Orthorhombic NbRhAs2 from first principles

The starting structure is a calculated one from the Alexandria database (agm002136014).

Structure relaxed by r2SCAN in our DFT code. Also run on that structure: the hybrid HSE06 (our DFT code). Relaxed separately: PBEsol (our DFT code).

Computing times, on virtual CPUs of a shared AMD EPYC server
Method | k-points | One run
r2SCAN (our DFT code) | 6×9×3 | 1.8 min on 1 CPU
r2SCAN (VASP) | 6×9×3 | not given
PBEsol (our DFT code) | 6×9×3 | 67 s on 1 CPU
mBEEF (VASP) | 6×9×3 | not given
r2SCAN+SOC (our DFT code) | 6×9×3 | 1.7 min on 4 CPUs
HSE06 (our DFT code) | 6×9×3 | 66 s on 12 CPUs
One run is the wall time to compute the 16-atom cell from scratch, at fixed geometry with those k-points, plus any analysis of its bands, orbitals and charges, which differs between methods.

HSE06 tends to make a metal's bands too wide and its moments too large, so a GGA is often nearer to measurement. The density of states is a broadened average over interpolated bands, and can be 20% or more from the value at the Fermi level itself.

The crystal is orthorhombic (Pnma). Its primitive cell in extended XYZ format, in Å:
16
Lattice="5.7072 0 0 0 3.5564 0 0 0 12.8567" pbc="T T T"
As 3.77 0.889 2.526
As 1.937 2.667 10.331
As 4.791 2.667 8.954
As 0.917 0.889 3.903
As 3.92 0.889 5.944
As 1.788 2.667 6.913
As 4.641 2.667 12.372
As 1.066 0.889 0.484
Nb 2.869 0.889 8.642
Nb 2.838 2.667 4.214
Nb 5.692 2.667 2.214
Nb 0.016 0.889 10.643
Rh 2.896 0.889 11.692
Rh 2.811 2.667 1.164
Rh 5.665 2.667 5.264
Rh 0.042 0.889 7.593

Property | Method and value
Formation energy (eV/atom) | r2SCAN gives −0.662, PBEsol gives −0.642
Volume per atom (Å³) | r2SCAN gives 16.31, PBEsol gives 15.93
Bulk modulus (GPa) | PBEsol gives 180
Density of states within 0.4 eV of E_F (states/eV per atom) | r2SCAN gives 0.45, HSE06 gives 0.35, PBEsol gives 0.46
Shear modulus (GPa) | PBEsol gives 92
Debye temperature from elasticity (K) | PBEsol gives 421

It has no band gap in r2SCAN, and the states at the Fermi level are mainly Nb d and Rh d. It has none in HSE06 either. The machine-learned potential MACE-MPA-0 disagrees on the shear modulus, giving 68 GPa.

At 0 K, PBEsol finds no imaginary vibration at the zone centre.